Relaxed structures from a DFT study of interstitial Mn in Si3N4 (P63/m)

They can include metastable forms and reference structures, such as a clean host or a free molecule. Learned potentials proposed many of the starting structures, and made any amorphous part.

A periodic cell (MnN48Si36, atomic moments summing to 3 μB), relaxed in r2SCAN:
85
Lattice="3.8028 -6.5866 5.8122 -7.6055 0 5.8122 -3.8028 -6.5866 -5.8122" pbc="T T T"
N -2.791 -8.769 -2.18
N -6.22 -6.377 -2.179
N -2.434 -4.606 -2.179
N -1.05 -10.975 -0.698
Si -3.606 -9.256 -0.728
N -5.189 -8.547 -0.731
N -9 -6.784 -0.697
N -1.426 -6.793 -0.731
Si -6.234 -5.427 -0.728
Si -1.605 -5.068 -0.728
N -4.829 -4.41 -0.731
N -1.393 -1.992 -0.699
Si -0.225 -10.492 0.741
N -7.616 -8.778 0.724
N -2.8 -8.757 0.724
N -0.013 -8.781 0.725
Si -6.025 -8.1 0.72
Si -8.993 -7.74 0.741
Si -1.395 -7.74 0.721
N -6.204 -6.375 0.723
N -2.441 -4.621 0.724
Si -4.023 -3.912 0.721
N -3.812 -2.195 0.723
Si -2.224 -1.52 0.741
Si -2.441 -12.009 2.188
Si -5.437 -11.656 2.157
N -3.834 -10.981 2.175
N -1.036 -10.99 2.192
Si -3.61 -9.265 2.169
N -5.195 -8.562 2.171
N -9.018 -6.788 2.191
N -1.409 -6.791 2.171
Si 1.389 -5.455 2.158
Si -6.24 -5.42 2.169
Si -9.2 -5.063 2.188
Si -1.594 -5.067 2.169
N -7.615 -4.368 2.173
N -4.838 -4.399 2.172
N 0.004 -4.402 2.174
Si 0.197 -2.682 2.187
Si -7.394 -2.643 2.157
N -1.387 -1.974 2.191
N -6.26 -11.254 3.647
Si -7.841 -10.525 3.648
Si -0.216 -10.489 3.635
N -7.62 -8.8 3.632
N -2.79 -8.764 3.613
N 0.008 -8.773 3.63
Si -6.034 -8.106 3.617
Si 1.611 -8.098 3.648
Si -8.995 -7.749 3.636
Si -1.385 -7.745 3.617
N -6.217 -6.38 3.613
N 1.44 -6.366 3.649
N -2.438 -4.608 3.614
Si -4.023 -3.9 3.618
N -3.83 -2.18 3.631
N -6.632 -2.138 3.646
Si -2.232 -1.515 3.635
Si -5.215 -1.127 3.647
Si -5.399 -11.653 5.107
N -3.814 -10.974 5.08
Si -3.601 -9.262 5.064
N -5.189 -8.558 5.063
N -1.416 -6.788 5.064
Si -6.241 -5.428 5.063
Si 1.365 -5.421 5.108
Si -1.602 -5.061 5.064
N -7.619 -4.39 5.08
N -4.838 -4.405 5.064
N -0.015 -4.386 5.082
Si -7.412 -2.679 5.107
N -2.776 -8.779 6.503
Si -6.033 -8.102 6.509
Si -1.388 -7.747 6.509
N -6.235 -6.384 6.502
N -2.433 -4.59 6.504
Si -4.02 -3.903 6.51
N -6.243 -11.197 6.553
N 1.393 -6.38 6.554
N -6.593 -2.176 6.552
N -5.172 -8.501 7.97
N -1.464 -6.801 7.968
N -4.8 -4.443 7.97
Mn -3.816 -6.584 8.715

A periodic cell (MnN48Si36, atomic moments summing to 4.3 μB), relaxed in r2SCAN:
85
Lattice="3.8028 -6.5866 5.8122 -7.6055 0 5.8122 -3.8028 -6.5866 -5.8122" pbc="T T T"
N -2.798 -8.754 -2.181
N -6.211 -6.377 -2.182
N -2.441 -4.617 -2.18
N -1.052 -10.979 -0.726
Si -3.605 -9.251 -0.727
N -5.184 -8.544 -0.73
N -9.016 -6.783 -0.737
N -1.425 -6.791 -0.727
Si -6.23 -5.427 -0.73
Si -1.607 -5.069 -0.728
N -4.83 -4.408 -0.734
N -1.387 -1.995 -0.72
Si -0.23 -10.5 0.726
N -7.617 -8.766 0.714
N -2.799 -8.76 0.727
N -0.02 -8.784 0.716
Si -6.021 -8.099 0.721
Si -9 -7.732 0.722
Si -1.399 -7.741 0.723
N -6.204 -6.377 0.72
N -2.445 -4.625 0.723
Si -4.024 -3.917 0.72
N -3.803 -2.203 0.719
Si -2.218 -1.519 0.724
Si -2.443 -12.015 2.177
Si -5.433 -11.656 2.174
N -3.829 -10.979 2.176
N -1.036 -10.994 2.179
Si -3.606 -9.263 2.177
N -5.188 -8.551 2.173
N -9.029 -6.788 2.176
N -1.418 -6.791 2.174
Si -6.231 -5.436 2.175
Si 1.332 -5.408 2.168
Si -9.214 -5.065 2.179
Si -1.615 -5.069 2.174
N -7.616 -4.405 2.175
N -4.831 -4.414 2.174
N -0.034 -4.371 2.169
Si -7.393 -2.696 2.165
Si 0.198 -2.659 2.177
N -1.383 -1.955 2.177
N -6.22 -11.133 3.649
Si -7.842 -10.472 3.64
Si -0.219 -10.491 3.628
N -7.618 -8.763 3.63
N -2.79 -8.76 3.626
N 0.003 -8.775 3.629
Si -6.021 -8.103 3.625
Si 1.607 -8.098 3.631
Si -9.003 -7.732 3.63
Si -1.383 -7.74 3.628
N -6.205 -6.379 3.629
N 1.325 -6.364 3.627
N -2.444 -4.626 3.627
Si -4.024 -3.922 3.628
N -6.558 -2.233 3.635
N -3.793 -2.21 3.635
Si -2.212 -1.512 3.63
Si -5.159 -1.172 3.637
Si -5.395 -11.637 5.092
N -3.806 -10.97 5.088
Si -3.596 -9.255 5.079
N -5.181 -8.544 5.08
N -1.422 -6.79 5.086
Si -6.234 -5.436 5.083
Si 1.349 -5.419 5.089
Si -1.608 -5.063 5.081
N -7.618 -4.401 5.091
N -4.833 -4.415 5.083
N -0.023 -4.378 5.086
Si -7.402 -2.69 5.09
N -6.251 -11.21 6.537
N -2.774 -8.775 6.531
Si -6.037 -8.117 6.524
Si -1.372 -7.748 6.528
N -6.218 -6.384 6.542
N 1.399 -6.378 6.531
N -2.44 -4.587 6.525
Si -4.03 -3.891 6.527
N -6.599 -2.166 6.534
N -5.211 -8.621 7.968
N -1.348 -6.803 7.99
N -4.874 -4.348 7.982
Mn -3.817 -6.583 8.712

A periodic cell (MnN48Si36, charge +2, atomic moments summing to 4.7 μB), relaxed in r2SCAN:
85
Lattice="3.8028 -6.5866 5.8122 -7.6055 0 5.8122 -3.8028 -6.5866 -5.8122" pbc="T T T"
N -2.767 -8.781 -2.183
N -6.219 -6.391 -2.184
N -2.421 -4.592 -2.183
N -1.011 -10.998 -0.726
Si -3.586 -9.263 -0.73
N -5.174 -8.569 -0.729
N -9.018 -6.801 -0.725
N -1.406 -6.785 -0.727
Si -6.227 -5.44 -0.731
Si -1.595 -5.062 -0.729
N -4.831 -4.413 -0.728
N -1.38 -1.968 -0.726
Si -0.205 -10.498 0.735
N -7.609 -8.79 0.734
N -2.775 -8.764 0.721
N 0.006 -8.783 0.734
Si -6.011 -8.115 0.722
Si -8.988 -7.75 0.736
Si -1.379 -7.737 0.723
N -6.2 -6.392 0.72
N -2.432 -4.608 0.721
Si -4.02 -3.914 0.722
N -3.807 -2.192 0.733
Si -2.217 -1.519 0.735
Si -2.404 -12.025 2.181
Si -5.35 -11.609 2.155
N -3.779 -10.971 2.18
N -1.011 -11.01 2.177
Si -3.582 -9.248 2.171
N -5.185 -8.586 2.175
N -9.028 -6.796 2.179
N -1.387 -6.786 2.177
Si -6.216 -5.45 2.169
Si 1.319 -5.418 2.153
Si -9.21 -5.081 2.182
Si -1.609 -5.067 2.171
N -7.61 -4.418 2.18
N -4.839 -4.397 2.176
N -0.019 -4.377 2.18
Si -7.376 -2.739 2.154
Si 0.206 -2.659 2.182
N -1.371 -1.962 2.177
N -6.288 -11.29 3.618
Si -0.22 -10.515 3.634
N -7.602 -8.759 3.625
N -2.792 -8.754 3.628
N -0.024 -8.793 3.625
Si 1.547 -8.155 3.65
Si -6.001 -8.096 3.623
Si -8.995 -7.727 3.635
Si -1.399 -7.738 3.624
N -6.183 -6.381 3.626
N 1.513 -6.39 3.617
N -2.432 -4.629 3.628
Si -4.009 -3.931 3.623
N -3.784 -2.214 3.625
N -6.632 -2.086 3.618
Si -2.194 -1.524 3.634
Si -7.835 -10.438 3.65
Si -5.121 -1.172 3.651
Si -5.386 -11.662 5.1
N -3.809 -10.981 5.071
Si -3.598 -9.267 5.069
N -5.185 -8.57 5.079
N -1.399 -6.795 5.08
Si -6.224 -5.428 5.069
Si 1.384 -5.424 5.099
Si -1.586 -5.072 5.07
N -7.602 -4.387 5.071
N -4.826 -4.403 5.079
N 0.005 -4.399 5.071
Si -7.405 -2.68 5.1
N -6.224 -11.194 6.538
N -2.792 -8.766 6.53
Si -6.022 -8.102 6.517
Si -1.383 -7.754 6.518
N -6.193 -6.376 6.53
N 1.399 -6.382 6.536
N -2.423 -4.623 6.531
Si -4.004 -3.91 6.517
N -6.583 -2.187 6.538
N -5.12 -8.474 7.998
N -1.513 -6.787 8
N -4.776 -4.505 7.999
Mn -3.803 -6.589 8.714

A periodic cell (MnN48Si36, charge -5), relaxed in r2SCAN:
85
Lattice="3.8028 -6.5866 5.8122 -7.6055 0 5.8122 -3.8028 -6.5866 -5.8122" pbc="T T T"
N -2.802 -8.806 -2.166
N -6.2 -6.413 -2.213
N -2.478 -4.503 -2.196
Si -1.537 -5.193 -0.879
Si -3.614 -9.264 -0.752
N -9.058 -6.823 -0.751
Si -6.182 -5.4 -0.8
N -4.843 -4.311 -0.811
N -1.033 -11.058 -0.678
N -5.239 -8.632 -0.722
N -1.37 -1.952 -0.737
N -1.812 -6.871 -0.595
N -5.944 -6.374 0.549
Si -3.959 -3.833 0.62
N -3.797 -2.112 0.623
Si -0.19 -10.504 0.732
Si -9.113 -7.764 0.711
N -2.408 -4.569 0.665
Si -2.199 -1.512 0.713
N -2.847 -8.883 0.776
N -0.063 -8.767 0.752
N -7.635 -8.677 0.798
Si -6.022 -8.072 0.759
Si -1.512 -7.787 0.757
N -4.864 -4.155 1.967
N -9.456 -6.857 2.058
Si -5.922 -5.54 2.065
Si -1.639 -5.05 2.135
N -7.573 -4.431 2.085
Si -2.438 -12.022 2.182
Si -5.433 -11.682 2.212
N -3.842 -11.017 2.22
N -1.054 -10.983 2.163
Si -3.698 -9.279 2.21
N -5.246 -8.571 2.209
N -1.501 -6.792 2.188
Si 1.387 -5.416 2.235
N -0.024 -4.422 2.202
Si -7.417 -2.743 2.163
Si 0.209 -2.683 2.219
N -1.405 -1.99 2.171
Si -9.127 -5.187 2.319
Si -0.23 -10.431 3.58
N -2.834 -8.778 3.639
N -0.051 -8.713 3.601
Si 1.578 -8.113 3.625
Si -6.266 -7.858 3.636
Si -1.463 -7.716 3.636
Si -8.77 -7.483 3.634
Mn -7.202 -5.874 3.613
N -4.949 -5.889 3.602
N -2.446 -4.601 3.618
Si -4.184 -4.204 3.621
N -3.853 -2.268 3.623
N -6.633 -2.203 3.621
Si -2.282 -1.598 3.636
Si -5.199 -1.229 3.627
N -6.265 -11.265 3.662
Si -7.843 -10.522 3.69
N -7.687 -8.88 3.686
N 1.393 -6.382 3.677
Si -5.412 -11.673 5.126
N -3.81 -10.997 5.059
Si -3.684 -9.25 5.082
N -5.249 -8.565 5.078
N -1.488 -6.771 5.091
Si 1.349 -5.433 5.114
Si -1.648 -5.036 5.082
N -7.588 -4.453 5.128
N -0.037 -4.418 5.114
Si -7.416 -2.775 5.074
Si -5.944 -5.569 5.176
N -4.857 -4.204 5.279
N -2.845 -8.73 6.518
Si -6.05 -8.119 6.531
Si -1.428 -7.745 6.525
N -6.644 -2.268 6.517
N -6.22 -11.18 6.559
N 1.399 -6.379 6.555
N -2.452 -4.598 6.579
Si -4.015 -3.801 6.642
N -6.041 -6.408 6.696
N -5.206 -8.595 8.002
N -1.449 -6.822 7.99
N -4.827 -4.406 8.057

A periodic cell (MnN48Si36, charge -5, atomic moments summing to 1.7 μB), relaxed in r2SCAN:
85
Lattice="3.8028 -6.5866 5.8122 -7.6055 0 5.8122 -3.8028 -6.5866 -5.8122" pbc="T T T"
N -2.809 -8.77 -2.181
N -6.186 -6.384 -2.154
N -2.639 -4.578 -2.194
Si -1.666 -5.143 -0.856
N -9.065 -6.826 -0.77
N -1.057 -11.037 -0.704
Si -3.605 -9.25 -0.742
N -5.211 -8.601 -0.719
Si -6.199 -5.413 -0.672
N -4.905 -4.279 -0.741
N -1.405 -1.916 -0.743
N -1.79 -6.855 -0.581
Si -0.251 -10.484 0.73
Si -6.007 -8.077 0.748
Si -9.108 -7.772 0.676
N -5.887 -6.375 0.7
N -2.466 -4.572 0.697
Si -4.007 -3.82 0.682
N -3.828 -2.104 0.657
Si -2.222 -1.496 0.71
N -2.867 -8.847 0.794
N -7.625 -8.678 0.773
N -0.082 -8.749 0.751
Si -1.519 -7.76 0.786
N -9.396 -6.855 2.034
Si -1.597 -5.018 2.127
N 0.021 -4.413 2.132
N -4.841 -4.169 2.075
Si -2.466 -12.018 2.209
Si -5.451 -11.684 2.211
N -3.868 -11.015 2.24
N -1.122 -10.938 2.164
Si -3.708 -9.286 2.229
N -5.283 -8.614 2.22
N -1.49 -6.762 2.205
N -7.753 -4.425 2.158
Si -7.463 -2.791 2.187
Si 0.213 -2.676 2.178
N -1.386 -1.95 2.159
Si -9.265 -5.146 2.292
Si -5.568 -5.724 2.383
Si -0.33 -10.406 3.614
N -0.097 -8.696 3.623
Si 1.539 -8.097 3.621
Si -6.286 -7.955 3.64
Si -1.508 -7.689 3.65
Si -8.904 -7.547 3.634
N 1.388 -6.36 3.612
N -4.297 -6.045 3.612
Mn -7.329 -5.863 3.618
N -2.257 -4.419 3.614
Si -3.993 -4.134 3.62
N -6.645 -2.208 3.613
N -3.818 -2.229 3.619
Si -2.252 -1.562 3.637
Si -5.212 -1.241 3.616
N -6.288 -11.268 3.659
Si -7.865 -10.544 3.66
N -7.732 -8.886 3.673
N -2.849 -8.799 3.657
Si -5.564 -5.746 4.862
N -7.764 -4.424 5.047
Si -7.46 -2.803 5.044
Si -5.448 -11.685 5.131
N -3.843 -11.02 5.105
Si -3.7 -9.278 5.1
N -5.295 -8.63 5.07
N -1.496 -6.747 5.101
Si 1.351 -5.439 5.085
Si -1.602 -5.01 5.083
N 0 -4.395 5.126
N -4.796 -4.211 5.191
N -6.314 -11.214 6.543
N -2.88 -8.738 6.533
Si -6.051 -8.124 6.539
Si -1.465 -7.739 6.53
N -5.949 -6.412 6.541
N -6.644 -2.267 6.481
N 1.379 -6.361 6.558
N -2.432 -4.584 6.566
Si -4.001 -3.806 6.587
Si -6.189 -5.433 7.918
N -5.25 -8.592 8.007
N -1.47 -6.818 7.99
N -4.812 -4.404 8

A periodic cell (MnN48Si36, charge -5, atomic moments summing to 3.5 μB), relaxed in r2SCAN:
85
Lattice="3.8028 -6.5866 5.8122 -7.6055 0 5.8122 -3.8028 -6.5866 -5.8122" pbc="T T T"
N -2.868 -8.695 -2.194
N -6.195 -6.384 -2.194
N -2.485 -4.699 -2.168
N -5.195 -8.561 -0.76
Si -1.605 -5.068 -0.754
N -1.355 -1.897 -0.821
N -1.148 -10.856 -0.682
Si -3.605 -9.24 -0.724
N -8.845 -6.881 -0.68
N -1.445 -6.778 -0.711
Si -6.277 -5.428 -0.727
N -4.838 -4.427 -0.733
Si -2.202 -1.492 0.626
Si -0.204 -10.489 0.704
N 0.019 -8.781 0.749
N -2.788 -8.738 0.723
Si -6 -8.134 0.723
Si -1.346 -7.757 0.717
N -6.132 -6.424 0.683
N -2.418 -4.627 0.723
Si -4.003 -3.942 0.702
N -3.767 -2.236 0.665
N -7.59 -8.809 0.757
Si -8.958 -7.726 0.776
N -5.12 -8.465 2.142
Si -9.166 -4.819 2.091
N -1.392 -1.938 2.118
Si -2.452 -11.995 2.176
N -3.829 -10.978 2.188
N -1.033 -10.99 2.18
Si -3.605 -9.264 2.184
N -1.431 -6.8 2.18
N -9.05 -6.716 2.167
Si -6.114 -5.603 2.203
Si 1.334 -5.427 2.17
Si -1.598 -5.081 2.186
N -7.431 -4.567 2.179
N -4.751 -4.489 2.17
N -0.047 -4.349 2.176
Si -7.327 -2.864 2.17
Si 0.188 -2.649 2.155
Si -5.511 -11.632 2.428
Si 1.698 -7.996 3.317
Si -7.781 -10.549 3.65
Si -0.203 -10.479 3.626
N 0.027 -8.775 3.615
N -7.764 -8.738 3.635
Si -1.361 -7.771 3.632
Si -9.048 -7.665 3.601
Si -3.994 -3.945 3.629
N -6.534 -2.227 3.612
N -3.767 -2.242 3.6
Si -2.207 -1.516 3.595
Si -5.129 -1.149 3.636
N -6.019 -10.275 3.685
N -2.793 -8.774 3.654
Si -6.048 -8.407 3.726
N -6.146 -6.503 3.654
N 1.235 -6.261 3.691
N -2.421 -4.655 3.652
Si -5.533 -11.731 4.817
Si -6.246 -5.467 5.031
N -7.625 -4.372 5.03
N -3.845 -11.002 5.086
Si -3.649 -9.282 5.126
N -1.43 -6.816 5.091
Si 1.332 -5.356 5.111
Si -1.618 -5.086 5.147
N -4.829 -4.42 5.062
N -0.062 -4.348 5.137
Si -7.412 -2.654 5.054
N -5.121 -8.422 5.268
N -6.316 -11.336 6.403
Si -1.358 -7.802 6.518
N 1.39 -6.36 6.531
N -6.324 -6.305 6.501
Si -4.025 -3.926 6.538
N -6.593 -2.162 6.522
N -2.727 -8.856 6.554
N -2.451 -4.63 6.57
Si -5.96 -8.057 6.823
N -5.247 -9.42 7.948
N -1.307 -6.882 7.936
N -4.913 -4.347 7.948
Mn -3.531 -6.37 8.891

A periodic cell (MnN48Si36, charge -4, atomic moments summing to 1 μB), relaxed in r2SCAN:
85
Lattice="3.8028 -6.5866 5.8122 -7.6055 0 5.8122 -3.8028 -6.5866 -5.8122" pbc="T T T"
N -2.821 -8.772 -2.178
N -6.197 -6.391 -2.166
N -2.609 -4.602 -2.192
Si -1.675 -5.047 -0.786
N -4.898 -4.295 -0.752
N -1.057 -11.054 -0.706
Si -3.626 -9.254 -0.73
N -5.218 -8.603 -0.727
N -9.024 -6.818 -0.732
N -1.562 -6.803 -0.696
Si -6.202 -5.422 -0.691
N -1.407 -1.898 -0.735
Si -0.258 -10.492 0.722
N -0.062 -8.767 0.735
Si -9.041 -7.742 0.727
Si -1.453 -7.732 0.739
N -5.924 -6.383 0.681
N -2.5 -4.596 0.716
Si -4.051 -3.825 0.696
N -3.83 -2.118 0.661
Si -2.234 -1.493 0.715
N -2.849 -8.772 0.754
N -7.613 -8.706 0.786
Si -6.006 -8.085 0.75
Si -1.608 -5.022 2.147
N 0.007 -4.398 2.137
N -4.905 -4.175 2.076
Si -2.466 -12.018 2.204
Si -5.432 -11.679 2.195
N -3.85 -10.991 2.211
N -1.109 -10.948 2.162
Si -3.682 -9.259 2.21
N -5.265 -8.619 2.212
N -9.158 -6.806 2.165
N -1.467 -6.762 2.178
Si -9.27 -5.057 2.232
N -7.741 -4.396 2.167
Si -7.449 -2.757 2.193
Si 0.189 -2.672 2.169
N -1.402 -1.961 2.165
Si -5.704 -5.715 2.361
Si -0.315 -10.421 3.612
N -2.832 -8.785 3.644
N -0.077 -8.714 3.613
Si 1.547 -8.088 3.621
Si -6.25 -7.975 3.639
Si -8.944 -7.76 3.641
Si -1.478 -7.697 3.634
N 1.369 -6.358 3.618
Mn -7.409 -5.964 3.619
N -4.439 -6.032 3.617
N -2.306 -4.463 3.619
Si -4.052 -4.172 3.627
N -6.647 -2.161 3.625
N -3.832 -2.25 3.628
Si -2.275 -1.571 3.638
Si -5.196 -1.228 3.631
N -6.271 -11.295 3.653
Si -7.848 -10.603 3.655
N -7.701 -8.946 3.671
Si -5.7 -5.732 4.887
Si -5.419 -11.684 5.115
N -3.829 -11.008 5.096
Si -3.681 -9.267 5.092
N -5.281 -8.64 5.071
N -1.478 -6.755 5.088
Si 1.339 -5.444 5.089
Si -1.615 -5.022 5.082
N -7.762 -4.371 5.054
N -0.01 -4.389 5.122
Si -7.446 -2.742 5.06
N -4.867 -4.21 5.201
N -6.316 -11.239 6.532
N -2.871 -8.726 6.533
Si -6.038 -8.122 6.534
Si -1.453 -7.734 6.531
N -6.641 -2.167 6.523
N -5.996 -6.413 6.558
N 1.37 -6.363 6.559
N -2.447 -4.601 6.558
Si -4.022 -3.831 6.578
Si -6.208 -5.436 7.931
N -5.243 -8.582 8.007
N -1.44 -6.811 7.994
N -4.823 -4.421 8.003

A periodic cell (MnN48Si36, charge -4, atomic moments summing to 2.4 μB), relaxed in r2SCAN:
85
Lattice="3.8028 -6.5866 5.8122 -7.6055 0 5.8122 -3.8028 -6.5866 -5.8122" pbc="T T T"
N -2.804 -8.766 -2.181
N -2.619 -4.631 -2.192
N -6.188 -6.381 -2.149
N -9.074 -6.823 -0.764
Si -1.727 -5.099 -0.754
N -1.067 -11.03 -0.716
Si -3.605 -9.251 -0.741
N -5.208 -8.595 -0.72
Si -6.199 -5.419 -0.664
N -4.893 -4.295 -0.736
N -1.41 -1.933 -0.741
N -1.76 -6.823 -0.605
Si -0.28 -10.467 0.715
N -0.084 -8.74 0.74
Si -6.006 -8.081 0.746
Si -9.103 -7.764 0.686
N -5.9 -6.376 0.723
N -2.489 -4.561 0.74
Si -4.034 -3.804 0.697
N -3.832 -2.101 0.664
Si -2.223 -1.494 0.714
N -2.861 -8.828 0.785
N -7.626 -8.676 0.777
Si -1.512 -7.743 0.775
N -9.37 -6.828 2.056
N 0.022 -4.414 2.127
N -4.856 -4.165 2.091
Si -2.464 -12.02 2.207
Si -5.446 -11.683 2.204
N -3.863 -11.011 2.233
N -1.112 -10.946 2.162
Si -3.698 -9.282 2.224
N -5.278 -8.611 2.219
N -1.481 -6.761 2.204
Si -9.328 -5.104 2.191
Si -1.592 -5.019 2.159
N -7.78 -4.446 2.186
Si -7.461 -2.796 2.188
Si 0.211 -2.677 2.179
N -1.387 -1.952 2.162
Si -5.535 -5.737 2.393
N -6.288 -11.261 3.647
Si -0.316 -10.432 3.616
N -0.084 -8.72 3.62
Si 1.543 -8.102 3.619
Si -6.268 -7.977 3.639
Si -1.493 -7.702 3.648
Si -8.912 -7.588 3.633
N 1.391 -6.366 3.603
N -4.279 -6.064 3.609
Mn -7.33 -5.819 3.626
N -2.263 -4.415 3.626
Si -3.991 -4.102 3.626
N -6.646 -2.22 3.616
N -3.82 -2.223 3.624
Si -2.25 -1.556 3.639
Si -5.218 -1.238 3.618
Si -7.867 -10.549 3.651
N -7.726 -8.886 3.667
N -2.839 -8.804 3.655
Si -5.519 -5.762 4.857
N -7.795 -4.436 5.028
Si -7.46 -2.799 5.049
Si -5.445 -11.683 5.103
N -3.842 -11.021 5.114
Si -3.691 -9.28 5.094
N -5.291 -8.632 5.068
N -1.492 -6.753 5.098
Si 1.347 -5.443 5.078
Si -1.602 -5.014 5.088
N -0.001 -4.394 5.12
N -4.795 -4.212 5.189
N -6.334 -11.197 6.507
N -2.876 -8.754 6.536
Si -6.049 -8.128 6.536
Si -1.468 -7.736 6.532
N -5.946 -6.416 6.524
N -6.641 -2.26 6.486
N 1.383 -6.362 6.553
N -2.432 -4.583 6.564
Si -3.999 -3.806 6.586
Si -6.186 -5.437 7.909
N -5.251 -8.61 8.003
N -1.476 -6.818 7.993
N -4.816 -4.403 7.994

A periodic cell (MnN48Si36, charge +2, atomic moments summing to 4.7 μB), relaxed in r2SCAN:
85
Lattice="3.8028 -6.5866 5.8122 -7.6055 0 5.8122 -3.8028 -6.5866 -5.8122" pbc="T T T"
N -2.794 -8.755 -2.178
N -6.198 -6.383 -2.181
N -2.44 -4.619 -2.179
N -1.034 -10.98 -0.723
Si -3.602 -9.277 -0.745
N -5.176 -8.532 -0.715
N -9.004 -6.792 -0.721
N -1.447 -6.795 -0.715
Si -6.246 -5.425 -0.746
Si -1.584 -5.059 -0.745
N -4.812 -4.433 -0.716
N -1.395 -1.988 -0.723
Si -0.209 -10.523 0.726
N -7.651 -8.795 0.732
N 0.021 -8.806 0.732
N -2.841 -8.649 0.734
Si -6.08 -8.172 0.727
Si -1.305 -7.757 0.727
Si -9.022 -7.736 0.728
N -6.084 -6.395 0.734
N -2.508 -4.712 0.734
Si -4.051 -3.829 0.727
N -3.807 -2.156 0.732
Si -2.203 -1.499 0.726
Mn -3.813 -6.582 0.868
Si -2.423 -12.021 2.177
Si -5.41 -11.653 2.189
N -3.808 -10.985 2.178
N -1.037 -10.98 2.18
Si -3.596 -9.293 2.21
N -5.155 -8.504 2.174
N -9.003 -6.791 2.182
N -1.48 -6.79 2.174
Si -6.264 -5.42 2.21
Si 1.379 -5.436 2.188
Si -9.21 -5.07 2.179
Si -1.574 -5.045 2.21
N -4.799 -4.464 2.175
N -7.621 -4.386 2.178
N -0.002 -4.385 2.178
Si -7.401 -2.665 2.188
Si 0.201 -2.667 2.179
N -1.395 -1.99 2.18
N -6.23 -11.187 3.64
Si -7.821 -10.498 3.638
Si -0.216 -10.49 3.624
N -7.606 -8.779 3.635
N -2.788 -8.774 3.644
N -0.014 -8.776 3.634
Si 1.583 -8.103 3.637
Si -8.99 -7.748 3.625
N -6.218 -6.378 3.643
N 1.387 -6.381 3.638
N -2.426 -4.604 3.643
N -6.588 -2.186 3.639
N -3.815 -2.202 3.633
Si -2.228 -1.522 3.624
Si -5.195 -1.155 3.639
Si -6.021 -8.099 3.651
Si -1.395 -7.743 3.651
Si -4.016 -3.915 3.653
Si -5.404 -11.658 5.088
N -3.81 -10.983 5.103
Si -3.597 -9.264 5.101
N -5.172 -8.551 5.091
N -1.432 -6.782 5.091
Si -6.238 -5.434 5.101
Si 1.381 -5.431 5.087
Si -1.6 -5.06 5.103
N -7.617 -4.386 5.103
N -4.832 -4.426 5.091
N -0.003 -4.389 5.103
Si -7.406 -2.667 5.088
N -6.237 -11.217 6.541
N -2.772 -8.78 6.548
Si -5.998 -8.107 6.546
Si -1.401 -7.717 6.548
N -6.231 -6.389 6.549
N 1.415 -6.373 6.539
N -2.429 -4.585 6.55
Si -4.035 -3.932 6.547
N -6.61 -2.167 6.542
N -5.18 -8.555 8
N -1.425 -6.786 8.003
N -4.83 -4.417 8.002

A periodic cell (MnN48Si36, charge +1, atomic moments summing to 3.8 μB), relaxed in r2SCAN:
85
Lattice="3.8028 -6.5866 5.8122 -7.6055 0 5.8122 -3.8028 -6.5866 -5.8122" pbc="T T T"
N -2.802 -8.761 -2.174
N -6.228 -6.37 -2.175
N -2.443 -4.596 -2.174
N -1.042 -10.984 -0.708
Si -3.613 -9.247 -0.719
N -5.201 -8.549 -0.723
N -9.04 -6.784 -0.713
N -1.428 -6.781 -0.722
Si -6.243 -5.423 -0.721
Si -1.618 -5.057 -0.719
N -4.844 -4.399 -0.722
N -1.395 -1.955 -0.714
Si -0.224 -10.485 0.739
N -7.632 -8.779 0.742
N -0.01 -8.77 0.743
N -2.796 -8.746 0.73
Si -6.032 -8.103 0.731
Si -9.013 -7.737 0.738
Si -1.396 -7.724 0.733
N -6.218 -6.38 0.728
N -2.457 -4.601 0.731
Si -4.042 -3.898 0.732
N -3.827 -2.176 0.741
Si -2.236 -1.503 0.737
Si -2.416 -12.009 2.188
Si -5.366 -11.584 2.183
N -3.785 -10.956 2.187
N -1.025 -10.988 2.189
Si -3.599 -9.234 2.183
N -5.196 -8.557 2.185
N -9.048 -6.794 2.187
N -1.423 -6.773 2.186
Si -6.24 -5.442 2.182
Si 1.281 -5.413 2.182
Si -9.232 -5.078 2.189
Si -1.635 -5.051 2.186
N -7.636 -4.417 2.187
N -4.853 -4.4 2.184
N -0.048 -4.354 2.188
Si -7.387 -2.732 2.182
Si 0.176 -2.641 2.189
N -1.399 -1.944 2.187
N -6.24 -11.182 3.634
Si -0.228 -10.49 3.643
N -7.63 -8.776 3.632
N -0.015 -8.772 3.632
N -2.797 -8.749 3.64
Si -6.031 -8.101 3.634
Si -9.012 -7.733 3.642
Si -1.399 -7.726 3.636
N -6.22 -6.379 3.639
N 1.371 -6.364 3.637
N -2.457 -4.601 3.642
Si -4.042 -3.902 3.634
N -6.603 -2.187 3.637
N -3.825 -2.181 3.632
Si -2.232 -1.505 3.64
Si -7.833 -10.483 3.666
Si 1.565 -8.093 3.658
Si -5.204 -1.155 3.66
Si -5.409 -11.645 5.1
N -3.823 -10.972 5.088
Si -3.609 -9.26 5.085
N -5.192 -8.546 5.09
N -1.435 -6.778 5.093
Si -6.252 -5.418 5.083
Si 1.356 -5.414 5.102
Si -1.61 -5.052 5.086
N -7.632 -4.382 5.092
N -4.847 -4.401 5.087
N -0.022 -4.376 5.093
Si -7.42 -2.672 5.099
N -6.244 -11.184 6.548
N -2.787 -8.796 6.545
Si -6.034 -8.085 6.528
Si -1.412 -7.739 6.53
N -6.252 -6.363 6.544
N 1.377 -6.368 6.548
N -2.43 -4.58 6.55
Si -4.027 -3.902 6.524
N -6.605 -2.179 6.549
N -5.126 -8.451 8
N -1.543 -6.769 8.003
N -4.8 -4.501 8.003
Mn -3.832 -6.523 8.078
